Relaxed structures: PtTe2

One point defect at a time was put into PtTe2: Te vacancy; Pt vacancy; Te-on-Pt antisite. The perfect cell has 27 atoms. Its lattice was held, and the atoms relaxed.

A neutral Pt vacancy in PtTe2 (P-3m1), 27-atom cell, relaxed in PBEsol:
{"group": "R-3m", "cell": {"a": 12.131, "c": 15.442}, "sites": [["Pt", "6c", 0, 0, 0.3336], ["Pt", "18f", 0, 0.3345, 0], ["Te", "18h", 0.101, 0.5505, 0.575], ["Te", "18h", 0.111, 0.2219, 0.5787], ["Te", "18h", 0.1111, 0.5555, 0.9133]]}

A neutral Te-on-Pt antisite in PtTe2 (P-3m1), 27-atom cell, relaxed in PBEsol:
{"group": "R-3m", "cell": {"a": 12.131, "c": 15.442}, "sites": [["Pt", "6c", 0, 0, 0.3334], ["Pt", "18f", 0, 0.3359, 0], ["Te", "3a", 0, 0, 0], ["Te", "18h", 0.0907, 0.5454, 0.5716], ["Te", "18h", 0.1101, 0.2202, 0.5768], ["Te", "18h", 0.1111, 0.2221, 0.2464]]}
